Relaxed structures: Nb

Films of Nb with (110) faces were cut to different thicknesses. Each has the bulk's composition, and bare surfaces. The in-plane lattice was held at the bulk's, and all atoms relaxed.

The (110) surface of Nb (Im-3m), 4.7 Å film, relaxed in PBE (VASP):
2
Lattice="2.8646 0 0 -0.9549 2.7008 0 0 0 15.3403" pbc="T T F"
Nb 0.955 1.35 6.611
Nb 0 0 8.729

The (110) surface of Nb (Im-3m), 7.0 Å film, relaxed in PBE (VASP):
3
Lattice="2.8646 0 0 -0.9549 2.7008 0 0 0 17.6806" pbc="T T F"
Nb 0.955 1.35 6.565
Nb 0 0 8.84
Nb 0.955 1.35 11.116

The (110) surface of Nb (Im-3m), 9.4 Å film, relaxed in PBE (VASP):
4
Lattice="2.8646 0 0 -0.9549 2.7008 0 0 0 20.021" pbc="T T F"
Nb 0.955 1.35 6.606
Nb 0 0 8.83
Nb 0.955 1.35 11.191
Nb 0 0 13.415

The (110) surface of Nb (Im-3m), 11.7 Å film, relaxed in PBE (VASP):
5
Lattice="2.8646 0 0 -0.9549 2.7008 0 0 0 22.3613" pbc="T T F"
Nb 0.955 1.35 6.604
Nb 0 0 8.844
Nb 0.955 1.35 11.181
Nb 0 0 13.517
Nb 0.955 1.35 15.757
